Computed properties of TiHfV2N4 (P3m1)

This crystal was built from TiNbV2N4 (P3m1; itself made from NbN by substitution) by replacing Nb by Hf.

How was it computed?
Our DFT code relaxed the cell in r2SCAN, with our DFT code's soft PAW datasets, plane waves to 500 eV, Gaussian smearing of 0.1 eV. A copy was also relaxed with PBEsol (our DFT code).

Computing times, on virtual CPUs of a shared AMD EPYC server
Method | k-points | One run
r2SCAN (our DFT code) | 12×12×5 | 60 s on 1 CPU
PBEsol (our DFT code) | 12×12×5 | 42 s on 1 CPU
TPSS (VASP) | 12×12×5 | not given
HSE06 (our DFT code) | 10×10×4 | 82 s on 4 CPUs
PBEsol+DMFT (w2dynamics) | 14×14×6 | not given
One run is the wall time to compute the 8-atom cell from scratch, at fixed geometry with those k-points, plus any analysis of its bands, orbitals and charges, which differs between methods. DMFT's k-points and times are for primitive cells, which can have fewer atoms, and one run covers its bands and all the iterations of its loop.

The resistivity is only the part that phonons cause in a perfect, ordered crystal, by the Boltzmann equation with harmonic phonons and no thermal expansion. In tests, half of 74 compounds measured 1.1 to 2 times r2SCAN's value, or 1.2 to 2.1 times PBEsol's, in part from their defects. A quarter measured more, carbides often several times as much, and a few about a third less than was computed. Spin-orbit coupling is left out, and can matter with Hf: in tests with Ta, W, Re, Ir and Pt, leaving it out put the resistivity 4 to 36% low. With a mean free path under about 3 nm a real metal's resistivity begins to saturate. That is left out, and may be why PBEsol puts titanium's and vanadium's about 25% high. The mean over directions is the inverse of the mean conductivity, and is near a polycrystal's value.

Where are the atoms?
The crystal is trigonal (P3m1). Its primitive cell in extended XYZ format, in Å:
8
Lattice="3.5161 0 0 -1.758 3.045 0 0 0 8.4659" pbc="T T T"
N 0 2.03 1.955
N 1.758 1.015 3.968
N 0 2.03 6.03
N 1.758 1.015 8.222
Ti 1.758 1.015 5.955
V 1.758 1.015 2.038
V 0 2.03 3.944
Hf 0 2.03 8.271

What does the calculation predict?
Property | Method and value
Formation energy (eV/atom) | r2SCAN gives −1.455, PBEsol gives −1.414
Volume per atom (Å³) | r2SCAN gives 11.33, PBEsol gives 11.12
Resistivity from phonons at 300 K (mean over directions), in μΩ cm | PBEsol gives 61.3
Bulk modulus (GPa) | PBEsol gives 241

It has no band gap in r2SCAN. It has none in HSE06 either. The tight-binding model GFN1-xTB has no result, as it relaxes the parent to another structure. Dynamical mean-field theory (PBEsol+DMFT in w2dynamics; U = 4.6 eV and J = 0.57 eV on Ti d; U = 5.8 eV and J = 0.64 eV on V d; a static U of 6 eV on N p) describes the paramagnet at 600 K. Such results depend on U and J, and some true Mott insulators stay metals. The paramagnet is a Fermi liquid. It has a mass enhancement of 1.4 and no large unscreened d moment.

What is known of its stability?
At 0 K, r2SCAN finds an imaginary vibration in a supercell of 256 atoms, which may only come from too few k-points, though PBEsol finds no imaginary vibration in a supercell of 256 atoms.